Trigonal Sc2TaNbN4 from first principles

Sc2TaNbN4 was built from ScNbN2 (R3m) by making a 1 + 1 superlattice of Nb and Ta (0001) planes (on the ordered crystal's own axes).

Method
Structure relaxed by r2SCAN in our DFT code. Also run on that structure: the hybrid HSEsol+SOC (our DFT code). Relaxed separately: the hybrid HSE06 (our DFT code) and PBEsol (our DFT code).

Computing times, on virtual CPUs of a shared AMD EPYC server
Method | k-points | One run
r2SCAN (our DFT code) | 14×14×14 | 3 min on 1 CPU
r2SCAN (VASP) | 14×14×14 | not given
PBEsol (our DFT code) | 14×14×14 | 1.8 min on 1 CPU
TPSS (VASP) | 14×14×14 | not given
HSEsol+SOC (our DFT code) | 8×8×8 | 2.7 min on 16 CPUs
HSE06 (our DFT code) | 13×13×13 | 1.9 min on 16 CPUs
PBEsol+DMFT (w2dynamics) | 12×12×12 | not given
One run is the wall time to compute the 8-atom cell from scratch, at fixed geometry with those k-points, plus any analysis of its bands, orbitals and charges, which differs between methods. DMFT's k-points and times are for primitive cells, which can have fewer atoms, and one run covers its bands and all the iterations of its loop.

HSEsol is HSE06's screened hybrid on PBEsol in place of PBE. The density of states is a broadened average over interpolated bands, and can be 20% or more from the value at the Fermi level itself.

Structure
data_Sc2TaNbN4
_symmetry_space_group_name_H-M 'R3m'
_symmetry_Int_Tables_number 160
_cell_length_a 3.052
_cell_length_b 3.052
_cell_length_c 32.505
_cell_angle_alpha 90
_cell_angle_beta 90
_cell_angle_gamma 120
loop_
_atom_site_label
_atom_site_fract_x
_atom_site_fract_y
_atom_site_fract_z
N1 0 0 0.7118
N2 0 0 0.2114
N3 0 0 0.7947
N4 0 0 0.2948
Sc1 0 0 0.5
Sc2 0 0 0
Ta1 0 0 0.0872
Nb1 0 0 0.5871

Properties
Property | r2SCAN | HSE06 | PBEsol | HSEsol+SOC
Band gap (eV) | 0.11 | 0.42 | 0.00 | 0.39
Formation energy (eV/atom) | −1.774 | −1.697 | −1.736 | n/a
Volume per atom (Å³) | 10.93 | 10.80 | 10.73 | n/a
Density of states within 0.4 eV of E_F (states/eV per atom) | n/a | n/a | 0.10 | n/a

Dynamical mean-field theory (PBEsol+DMFT in w2dynamics; U = 3.1 eV and J = 0.48 eV on Nb d; a static U of 6 eV on N p) describes the paramagnet at 600 K. Such results depend on U and J, and some true Mott insulators stay metals. The paramagnet is a semimetal, or has a gap too narrow to survive at this temperature. It has no large unscreened d moment.

Stability
At 0 K, the machine-learned potential PET-MAD-S 1.6 finds no imaginary vibration in a supercell of 32 atoms.